Relaxed structures: Hf3ZrRh2

In Hf3ZrRh2, one Hf atom in 12 (next to 5 Hf, 4 Rh and 4 Zr) was replaced by Ti, V or Ta. All runs used one cell of 24 atoms, in which the atoms and the lattice relaxed.

Ti substituting for Hf (next to 5 Hf, 4 Rh and 4 Zr) in Hf3ZrRh2 (P4mm), 1 in 12, relaxed in r2SCAN:
{"group": "I4mm", "cell": {"a": 6.495, "c": 21.111}, "sites": [["Hf", "2a", 0, 0, 0.3468], ["Hf", "2a", 0, 0, 0.846], ["Hf", "2a", 0, 0, 0.9994], ["Hf", "4b", 0, 0.5, 0.3458], ["Hf", "4b", 0, 0.5, 0.4992], ["Hf", "8c", 0.2496, 0.2496, 0.2512], ["Rh", "2a", 0, 0, 0.1738], ["Rh", "2a", 0, 0, 0.675], ["Rh", "4b", 0, 0.5, 0.174], ["Rh", "8c", 0.2472, 0.2472, 0.4246], ["Ti", "2a", 0, 0, 0.5012], ["Zr", "8c", 0.2482, 0.2482, 0.5942]]}

Ti substituting for Hf (next to 5 Hf, 4 Rh and 4 Zr) in Hf3ZrRh2 (P4mm), 1 in 12, relaxed in PBEsol:
{"group": "I4mm", "cell": {"a": 6.457, "c": 20.824}, "sites": [["Hf", "2a", 0, 0, 0.3466], ["Hf", "2a", 0, 0, 0.8459], ["Hf", "2a", 0, 0, 0.9998], ["Hf", "4b", 0, 0.5, 0.3457], ["Hf", "4b", 0, 0.5, 0.4996], ["Hf", "8c", 0.2496, 0.2496, 0.2512], ["Rh", "2a", 0, 0, 0.1734], ["Rh", "2a", 0, 0, 0.6745], ["Rh", "4b", 0, 0.5, 0.1736], ["Rh", "8c", 0.2467, 0.2467, 0.4249], ["Ti", "2a", 0, 0, 0.5014], ["Zr", "8c", 0.2481, 0.2481, 0.5941]]}

Ti substituting for Hf (next to 5 Hf, 4 Rh and 4 Zr) in Hf3ZrRh2 (P4mm), 1 in 12, relaxed in HSE06:
{"group": "I4mm", "cell": {"a": 6.455, "c": 21.378}, "sites": [["Hf", "2a", 0, 0, 0.0001], ["Hf", "2a", 0, 0, 0.3468], ["Hf", "2a", 0, 0, 0.8457], ["Hf", "4b", 0, 0.5, 0.3458], ["Hf", "4b", 0, 0.5, 0.4997], ["Hf", "8c", 0.2496, 0.2496, 0.2512], ["Rh", "2a", 0, 0, 0.1732], ["Rh", "2a", 0, 0, 0.6742], ["Rh", "4b", 0, 0.5, 0.1732], ["Rh", "8c", 0.2474, 0.2474, 0.4249], ["Ti", "2a", 0, 0, 0.5024], ["Zr", "8c", 0.2481, 0.2481, 0.594]]}

V substituting for Hf (next to 5 Hf, 4 Rh and 4 Zr) in Hf3ZrRh2 (P4mm), 1 in 12, relaxed in r2SCAN:
{"group": "I4mm", "cell": {"a": 6.484, "c": 21.042}, "sites": [["Hf", "2a", 0, 0, 0.3478], ["Hf", "2a", 0, 0, 0.8457], ["Hf", "2a", 0, 0, 0.9988], ["Hf", "4b", 0, 0.5, 0.3459], ["Hf", "4b", 0, 0.5, 0.4985], ["Hf", "8c", 0.2493, 0.2493, 0.2511], ["Rh", "2a", 0, 0, 0.1728], ["Rh", "2a", 0, 0, 0.6745], ["Rh", "4b", 0, 0.5, 0.1728], ["Rh", "8c", 0.2451, 0.2451, 0.4258], ["V", "2a", 0, 0, 0.5053], ["Zr", "8c", 0.2475, 0.2475, 0.5934]]}

V substituting for Hf (next to 5 Hf, 4 Rh and 4 Zr) in Hf3ZrRh2 (P4mm), 1 in 12, relaxed in PBEsol:
{"group": "I4mm", "cell": {"a": 6.45, "c": 20.753}, "sites": [["Hf", "2a", 0, 0, 0.3478], ["Hf", "2a", 0, 0, 0.8457], ["Hf", "2a", 0, 0, 0.9992], ["Hf", "4b", 0, 0.5, 0.3459], ["Hf", "4b", 0, 0.5, 0.499], ["Hf", "8c", 0.2492, 0.2492, 0.2511], ["Rh", "2a", 0, 0, 0.1723], ["Rh", "2a", 0, 0, 0.6741], ["Rh", "4b", 0, 0.5, 0.1725], ["Rh", "8c", 0.2451, 0.2451, 0.4259], ["V", "2a", 0, 0, 0.5052], ["Zr", "8c", 0.2473, 0.2473, 0.5934]]}

V substituting for Hf (next to 5 Hf, 4 Rh and 4 Zr) in Hf3ZrRh2 (P4mm), 1 in 12, relaxed in HSE06:
{"group": "I4mm", "cell": {"a": 6.452, "c": 21.274}, "sites": [["Hf", "2a", 0, 0, 0.3477], ["Hf", "2a", 0, 0, 0.8456], ["Hf", "2a", 0, 0, 0.9992], ["Hf", "4b", 0, 0.5, 0.346], ["Hf", "4b", 0, 0.5, 0.4987], ["Hf", "8c", 0.2494, 0.2494, 0.2509], ["Rh", "2a", 0, 0, 0.1721], ["Rh", "2a", 0, 0, 0.6737], ["Rh", "4b", 0, 0.5, 0.1719], ["Rh", "8c", 0.2448, 0.2448, 0.4262], ["V", "2a", 0, 0, 0.507], ["Zr", "8c", 0.2477, 0.2477, 0.5934]]}

Ta substituting for Hf (next to 5 Hf, 4 Rh and 4 Zr) in Hf3ZrRh2 (P4mm), 1 in 12, relaxed in r2SCAN:
{"group": "I4mm", "cell": {"a": 6.504, "c": 21.112}, "sites": [["Hf", "2a", 0, 0, 0.3464], ["Hf", "2a", 0, 0, 0.8453], ["Hf", "2a", 0, 0, 0.9988], ["Hf", "4b", 0, 0.5, 0.3456], ["Hf", "4b", 0, 0.5, 0.4991], ["Hf", "8c", 0.2498, 0.2498, 0.2512], ["Rh", "2a", 0, 0, 0.1742], ["Rh", "2a", 0, 0, 0.6744], ["Rh", "4b", 0, 0.5, 0.1739], ["Rh", "8c", 0.2469, 0.2469, 0.4248], ["Ta", "2a", 0, 0, 0.5027], ["Zr", "8c", 0.2492, 0.2492, 0.5944]]}

Ta substituting for Hf (next to 5 Hf, 4 Rh and 4 Zr) in Hf3ZrRh2 (P4mm), 1 in 12, relaxed in PBEsol:
{"group": "I4mm", "cell": {"a": 6.469, "c": 20.832}, "sites": [["Hf", "2a", 0, 0, 0.3463], ["Hf", "2a", 0, 0, 0.8452], ["Hf", "2a", 0, 0, 0.9992], ["Hf", "4b", 0, 0.5, 0.3455], ["Hf", "4b", 0, 0.5, 0.4995], ["Hf", "8c", 0.2497, 0.2497, 0.2512], ["Rh", "2a", 0, 0, 0.1738], ["Rh", "2a", 0, 0, 0.674], ["Rh", "4b", 0, 0.5, 0.1736], ["Rh", "8c", 0.2469, 0.2469, 0.4249], ["Ta", "2a", 0, 0, 0.5026], ["Zr", "8c", 0.2491, 0.2491, 0.5944]]}

Ta substituting for Hf (next to 5 Hf, 4 Rh and 4 Zr) in Hf3ZrRh2 (P4mm), 1 in 12, relaxed in HSE06:
{"group": "I4mm", "cell": {"a": 6.477, "c": 21.314}, "sites": [["Hf", "2a", 0, 0, 0.3465], ["Hf", "2a", 0, 0, 0.8453], ["Hf", "2a", 0, 0, 0.9992], ["Hf", "4b", 0, 0.5, 0.3457], ["Hf", "4b", 0, 0.5, 0.4995], ["Hf", "8c", 0.2498, 0.2498, 0.2511], ["Rh", "2a", 0, 0, 0.1736], ["Rh", "2a", 0, 0, 0.6736], ["Rh", "4b", 0, 0.5, 0.173], ["Rh", "8c", 0.2467, 0.2467, 0.4251], ["Ta", "2a", 0, 0, 0.5037], ["Zr", "8c", 0.2494, 0.2494, 0.5943]]}
